Computed properties of V2MoSe6 (C2/m)

The starting structure is a calculated one from the Alexandria database (agm005756678).

How was it computed?
Our DFT code relaxed the cell in r2SCAN+D3(BJ), with our DFT code's soft PAW datasets, plane waves to 500 eV, Gaussian smearing of 0.1 eV. That geometry also served for the hybrid HSE06+D3(BJ) (our DFT code). A copy was also relaxed with rVV10 (our DFT code).

Computing times, on virtual CPUs of a shared AMD EPYC server
Method | k-points | One run
r2SCAN+D3(BJ) (our DFT code) | 9×5×9 | 2.2 min on 1 CPU
r2SCAN+D3(BJ) (GPAW) | 9×5×9 | not given
rVV10 (our DFT code) | 9×5×9 | 1.8 min on 1 CPU
OFR2 (VASP) | 9×5×9 | not given
r2SCAN (our DFT code) | 9×5×9 | 80 s on 1 CPU
HSE06+D3(BJ) (our DFT code) | 9×5×9 | 71 s on 12 CPUs
HISS (our DFT code) | 9×5×9 | 74 s on 12 CPUs
PBEsol+DMFT (w2dynamics) | 10×6×10 | not given
One run is the wall time to compute the 9-atom cell from scratch, at fixed geometry with those k-points, plus any analysis of its bands, orbitals and charges, which differs between methods. DMFT's k-points and times are for primitive cells, which can have fewer atoms, and one run covers its bands and all the iterations of its loop.

HSE06+D3(BJ) tends to make a metal's bands too wide and its moments too large, so a GGA is often nearer to measurement. The density of states is a broadened average over interpolated bands, and can be 20% or more from the value at the Fermi level itself.

Where are the atoms?
The crystal is monoclinic (C2/m). Its primitive cell in POSCAR format:
V2MoSe6
1.0
0 3.3158 0
-2.9623 0 6.8073
7.9122 -1.6579 0.2909
V Se Mo
2 6 1
Direct
0.3524 0.71 0.7049
0.6476 0.29 0.2951
0.1717 0.0766 0.3434
0.8283 0.9234 0.6566
0.1748 0.5586 0.3497
0.8252 0.4414 0.6503
0.4933 0.2563 0.9867
0.5067 0.7437 0.0133
0 0 0

What is known of its stability?
At 0 K, rVV10 finds no imaginary vibration at the zone centre.

What does the calculation predict?
Property | r2SCAN+D3(BJ) | HSE06+D3(BJ) | rVV10
Formation energy (eV/atom) | −0.724 | n/a | −0.577
Volume per atom (Å³) | 20.16 | n/a | 21.02
Bulk modulus (GPa) | n/a | n/a | 45
Density of states at E_F (states/eV per atom) | 0.31 | 0.18 | 0.40
Shear modulus (GPa) | n/a | n/a | 19

It has no band gap in r2SCAN+D3(BJ), and the states at the Fermi level are mainly V d and Se p. It has none in HSE06+D3(BJ) or HISS either. With 12×6×12 k-points in place of 9×5×9, r2SCAN+D3(BJ) gives a density of states at E_F of 0.35 states/eV per atom. Dynamical mean-field theory (PBEsol+DMFT in w2dynamics; U = 3.2 eV and J = 0.53 eV on Mo d; U = 4.9 eV and J = 0.64 eV on V d; a static U of 3 eV on Se p) describes the paramagnet at 600 K. Such results depend on U and J, and some true Mott insulators stay metals. The paramagnet is a Fermi liquid. It has a mass enhancement of 1.2 and no large unscreened d moment.